Computed properties of BiGaN2 (P-4m2)

BiGaN2 was built from InGaN2 (P-4m2; itself made from GaN by substitution) by replacing In by Bi.

VASP relaxed the cell in PBEsol, with PBE PAW potentials (N, Ga_d, Bi_d), a 520 eV cutoff, Gaussian smearing of 0.1 eV. A copy was also relaxed with the machine-learned potential PET-MAD-S 1.6.

Computing times, on virtual CPUs of a shared Intel Xeon server
Method | k-points | One run
PBEsol (VASP) | 11×11×8 | 54 s on 1 CPU
rSCAN (VASP) | 11×11×8 | 1.9 min on 1 CPU
HSE06 (VASP) | 6×6×4 | 2.6 min on 8 CPUs
PET-MAD-S 1.6 | n/a | under 1 s on 1 CPU
One run is the wall time to compute the 4-atom cell from scratch, at fixed geometry with those k-points, plus any analysis of its bands, orbitals and charges, which differs between methods.

A machine-learned potential finds that this structure, once disturbed, distorts and gains at least 88 meV per atom. The Fermi velocity is from interpolated bands, which at times puts it 10 to 20% too low. The density of states is a broadened average over interpolated bands, and can be 20% or more from the value at the Fermi level itself.

The crystal is tetragonal (P-4m2). Its primitive cell in extended XYZ format, in Å:
4
Lattice="3.4504 0 0 0 3.4504 0 0 0 5.188" pbc="T T T"
N 0 1.725 0.987
N 1.725 0 4.201
Ga 0 0 0
Bi 1.725 1.725 2.594

At 0 K, PBEsol finds it unstable against strain. In PBEsol it is unstable against its elements.

Formation energy (eV/atom): PBEsol gives 0.288, PET-MAD-S 1.6 gives 0.359
Volume per atom (Å³): PBEsol gives 15.44, PET-MAD-S 1.6 gives 15.63
Density of states at E_F (states/eV per atom): PBEsol gives 0.22
Highest phonon at Γ (cm⁻¹): PBEsol gives 519, PET-MAD-S 1.6 gives 535
Mean Fermi velocity (10⁵ m/s): PBEsol gives 3.7

It has no band gap in PBEsol, and the states at the Fermi level are mainly N p.